Relaxed structures: BaTiO3

One point defect at a time was put into BaTiO3: Ba vacancy; Ti-on-Ba antisite. The perfect cell has 40 atoms. Its lattice was held, and the atoms relaxed.

A neutral Ba vacancy in BaTiO3 (P4mm), 40-atom cell, spin-polarized, relaxed in PBEsol (VASP):
{"group": "I4mm", "cell": {"a": 11.222, "c": 8.14}, "sites": [["Ba", "2a", 0, 0, 0.7905], ["Ba", "4b", 0, 0.5, 0.2899], ["Ba", "8c", 0.2478, 0.2478, 0.2906], ["O", "8c", 0.1267, 0.1267, 0.5365], ["O", "8c", 0.1269, 0.1269, 0.028], ["O", "8d", 0, 0.2497, 0.773], ["O", "8d", 0, 0.2531, 0.2774], ["O", "16e", 0.1247, 0.3744, 0.0319], ["Ti", "8d", 0, 0.2452, 0.0543], ["Ti", "8d", 0, 0.2462, 0.5461]]}

A neutral Ti-on-Ba antisite in BaTiO3 (P4mm), 40-atom cell, spin-polarized, relaxed in PBEsol (VASP):
{"group": "I4mm", "cell": {"a": 11.222, "c": 8.14}, "sites": [["Ba", "2a", 0, 0, 0.806], ["Ba", "4b", 0, 0.5, 0.2896], ["Ba", "8c", 0.2485, 0.2485, 0.2885], ["O", "8c", 0.1156, 0.1156, 0.5137], ["O", "8c", 0.1266, 0.1266, 0.0279], ["O", "8d", 0, 0.2479, 0.771], ["O", "8d", 0, 0.2519, 0.2742], ["O", "16e", 0.1251, 0.3725, 0.5298], ["Ti", "2a", 0, 0, 0.4257], ["Ti", "8d", 0, 0.2424, 0.0518], ["Ti", "8d", 0, 0.2589, 0.5456]]}
